Relaxed structures: InGa3As2Sb2

One point defect at a time was put into InGa3As2Sb2: Ga vacancy (site 1 of 2); Sb-on-As antisite; As-on-Sb antisite (next to 4 Ga). The perfect cell has 32 atoms. Its lattice was held, and the atoms relaxed.

InGa3As2Sb2 (Amm2), relaxed in PBE (GPAW):
{"group": "Amm2", "cell": {"a": 4.302, "b": 8.631, "c": 12.205}, "sites": [["As", "4d", 0, 0.241, 0.1288], ["Ga", "2a", 0, 0, 0.0078], ["Ga", "4e", 0.5, 0.25, 0.7421], ["In", "2a", 0, 0, 0.5096], ["Sb", "2b", 0.5, 0, 0.3659], ["Sb", "2b", 0.5, 0, 0.8747]]}

A neutral Ga vacancy (site 1 of 2) in InGa3As2Sb2 (Amm2), 32-atom cell, relaxed in PBE (GPAW):
{"group": "Imm2", "cell": {"a": 8.631, "b": 17.209, "c": 12.205}, "sites": [["As", "4c", 0.2237, 0, 0.1197], ["As", "4c", 0.2399, 0.5, 0.1279], ["As", "8e", 0.241, 0.2482, 0.1304], ["Ga", "2b", 0, 0.5, 0.0061], ["Ga", "4d", 0, 0.2417, 0.0075], ["Ga", "8e", 0.2436, 0.1245, 0.7436], ["Ga", "8e", 0.2468, 0.38, 0.7385], ["In", "2a", 0, 0, 0.5087], ["In", "2b", 0, 0.5, 0.524], ["In", "4d", 0, 0.2521, 0.5103], ["Sb", "4d", 0, 0.1062, 0.8815], ["Sb", "4d", 0, 0.1263, 0.3639], ["Sb", "4d", 0, 0.3716, 0.8754], ["Sb", "4d", 0, 0.3789, 0.3654]]}

A neutral Sb-on-As antisite in InGa3As2Sb2 (Amm2), 32-atom cell, relaxed in PBE (GPAW):
32
Lattice="0 -8.6314 0 8.6045 -4.3157 6.1027 -8.6045 -4.3157 6.1027" pbc="T T T"
Sb -2.173 -4.299 1.604
Sb 2.173 -4.299 1.604
Ga -2.159 -10.791 3.146
Ga 2.159 -10.791 3.146
Ga -2.256 -6.479 3.063
Ga 2.256 -6.479 3.063
As -4.302 -10.866 4.528
As 0 -10.872 4.525
As 4.302 -10.866 4.528
As -4.308 -6.394 4.532
Sb 0 -6.403 4.522
As 4.308 -6.394 4.532
In -4.277 -8.626 5.97
In 4.277 -8.626 5.97
Ga -4.285 -4.318 5.996
Ga 4.285 -4.318 5.996
Ga 0 -12.861 6.079
In 0 -8.729 6.061
Sb -6.435 -12.967 7.602
Sb 6.435 -12.967 7.602
Sb -2.163 -12.923 7.661
Sb 2.163 -12.923 7.661
Sb -2.167 -8.646 7.771
Sb 2.167 -8.646 7.771
Ga -2.147 -15.1 9.251
Ga 2.147 -15.1 9.251
Ga -2.154 -10.787 9.289
Ga 2.154 -10.787 9.289
As 0 -15.182 10.634
As 0 -10.712 10.647
In 0 -12.953 12.09
Ga 0 -8.629 12.108

A neutral As-on-Sb antisite (next to 4 Ga) in InGa3As2Sb2 (Amm2), 32-atom cell, relaxed in PBE (GPAW):
{"group": "Imm2", "cell": {"a": 8.631, "b": 17.209, "c": 12.205}, "sites": [["As", "2b", 0, 0.5, 0.8743], ["As", "8e", 0.2387, 0.3762, 0.126], ["As", "8e", 0.2434, 0.1244, 0.1317], ["Ga", "4c", 0.2405, 0.5, 0.7488], ["Ga", "4c", 0.2498, 0.5, 0.2415], ["Ga", "4d", 0, 0.1244, 0.0112], ["Ga", "4d", 0, 0.3801, 0], ["Ga", "8e", 0.2494, 0.2513, 0.2412], ["In", "4d", 0, 0.1247, 0.5098], ["In", "4d", 0, 0.375, 0.5099], ["Sb", "2a", 0, 0, 0.366], ["Sb", "2a", 0, 0, 0.8751], ["Sb", "2b", 0, 0.5, 0.366], ["Sb", "4d", 0, 0.2497, 0.8745], ["Sb", "4d", 0, 0.2501, 0.3659]]}
